Relaxed structures: HgCl2

Biaxial strain was applied to HgCl2 in the (100) plane. Positive strain is tensile. The atoms and the rest of the lattice relaxed, so that the only stress is the imposed one.

HgCl2 (Pnma), +1.5% biaxial strain in the (100) plane, relaxed in HSE06+D3 (VASP) (doubtful: two programs disagree under rev-vdW-DF2):
{"group": "Pnma", "cell": {"a": 12.766, "b": 6.268, "c": 4.494}, "sites": [["Cl", "4c", 0.0078, 0.25, 0.7144], ["Cl", "4c", 0.228, 0.25, 0.1467], ["Hg", "4c", 0.1313, 0.75, 0.9642]]}

HgCl2 (Pnma), +1.5% biaxial strain in the (100) plane, relaxed in rev-vdW-DF2 (Quantum ESPRESSO) (doubtful: two programs disagree under rev-vdW-DF2):
{"group": "Pnma", "cell": {"a": 12.543, "b": 6.127, "c": 4.39}, "sites": [["Cl", "4c", 0.0158, 0.25, 0.7015], ["Cl", "4c", 0.2279, 0.25, 0.1378], ["Hg", "4c", 0.1276, 0.75, 0.9664]]}

HgCl2 (Pnma), +1.5% biaxial strain in the (100) plane, relaxed in r2SCAN+D3(BJ) (VASP) (doubtful: two programs disagree under rev-vdW-DF2):
{"group": "Pnma", "cell": {"a": 12.566, "b": 5.983, "c": 4.364}, "sites": [["Cl", "4c", 0.0145, 0.25, 0.7063], ["Cl", "4c", 0.2307, 0.25, 0.1207], ["Hg", "4c", 0.1265, 0.75, 0.9544]]}

HgCl2 (Pnma), +3% biaxial strain in the (100) plane, relaxed in HSE06+D3 (VASP) (doubtful: two programs disagree under rev-vdW-DF2):
{"group": "Pnma", "cell": {"a": 12.684, "b": 6.361, "c": 4.56}, "sites": [["Cl", "4c", 0.0077, 0.25, 0.7147], ["Cl", "4c", 0.2277, 0.25, 0.1516], ["Hg", "4c", 0.1317, 0.75, 0.9672]]}

HgCl2 (Pnma), +3% biaxial strain in the (100) plane, relaxed in rev-vdW-DF2 (Quantum ESPRESSO) (doubtful: two programs disagree under rev-vdW-DF2):
{"group": "Pnma", "cell": {"a": 12.425, "b": 6.217, "c": 4.455}, "sites": [["Cl", "4c", 0.0139, 0.25, 0.7004], ["Cl", "4c", 0.2257, 0.25, 0.1414], ["Hg", "4c", 0.1294, 0.75, 0.9685]]}

HgCl2 (Pnma), +3% biaxial strain in the (100) plane, relaxed in r2SCAN+D3(BJ) (VASP) (doubtful: two programs disagree under rev-vdW-DF2):
{"group": "Pnma", "cell": {"a": 12.436, "b": 6.071, "c": 4.428}, "sites": [["Cl", "4c", 0.0132, 0.25, 0.7046], ["Cl", "4c", 0.229, 0.25, 0.1255], ["Hg", "4c", 0.1278, 0.75, 0.9572]]}

HgCl2 (Pnma), +4.5% biaxial strain in the (100) plane, relaxed in HSE06+D3 (VASP) (doubtful: two programs disagree under rev-vdW-DF2):
{"group": "Pnma", "cell": {"a": 12.601, "b": 6.453, "c": 4.627}, "sites": [["Cl", "4c", 0.0075, 0.25, 0.7152], ["Cl", "4c", 0.227, 0.25, 0.157], ["Hg", "4c", 0.1322, 0.75, 0.9698]]}

HgCl2 (Pnma), +4.5% biaxial strain in the (100) plane, relaxed in rev-vdW-DF2 (Quantum ESPRESSO) (doubtful: two programs disagree under rev-vdW-DF2):
{"group": "Pnma", "cell": {"a": 12.311, "b": 6.308, "c": 4.52}, "sites": [["Cl", "4c", 0.0131, 0.25, 0.6995], ["Cl", "4c", 0.2247, 0.25, 0.1452], ["Hg", "4c", 0.1304, 0.75, 0.9712]]}

HgCl2 (Pnma), +4.5% biaxial strain in the (100) plane, relaxed in r2SCAN+D3(BJ) (VASP) (doubtful: two programs disagree under rev-vdW-DF2):
{"group": "Pnma", "cell": {"a": 12.303, "b": 6.16, "c": 4.492}, "sites": [["Cl", "4c", 0.0127, 0.25, 0.7028], ["Cl", "4c", 0.2279, 0.25, 0.1305], ["Hg", "4c", 0.1287, 0.75, 0.9611]]}

HgCl2 (Pnma), +4.5% biaxial strain in the (100) plane, other dimensions held, relaxed in HSE06+D3 (VASP) (doubtful: two programs disagree under rev-vdW-DF2):
{"group": "Pnma", "cell": {"a": 12.87, "b": 6.453, "c": 4.627}, "sites": [["Cl", "4c", 0.0055, 0.25, 0.7217], ["Cl", "4c", 0.2285, 0.25, 0.1581], ["Hg", "4c", 0.1324, 0.75, 0.967]]}

HgCl2 (Pnma), +4.5% biaxial strain in the (100) plane, other dimensions held, relaxed in rev-vdW-DF2 (Quantum ESPRESSO) (doubtful: two programs disagree under rev-vdW-DF2):
{"group": "Pnma", "cell": {"a": 12.661, "b": 6.308, "c": 4.52}, "sites": [["Cl", "4c", 0.011, 0.25, 0.7105], ["Cl", "4c", 0.2269, 0.25, 0.1462], ["Hg", "4c", 0.1302, 0.75, 0.9657]]}

HgCl2 (Pnma), +4.5% biaxial strain in the (100) plane, other dimensions held, relaxed in r2SCAN+D3(BJ) (VASP) (doubtful: two programs disagree under rev-vdW-DF2):
{"group": "Pnma", "cell": {"a": 12.692, "b": 6.16, "c": 4.492}, "sites": [["Cl", "4c", 0.0095, 0.25, 0.7153], ["Cl", "4c", 0.2303, 0.25, 0.1271], ["Hg", "4c", 0.129, 0.75, 0.9527]]}
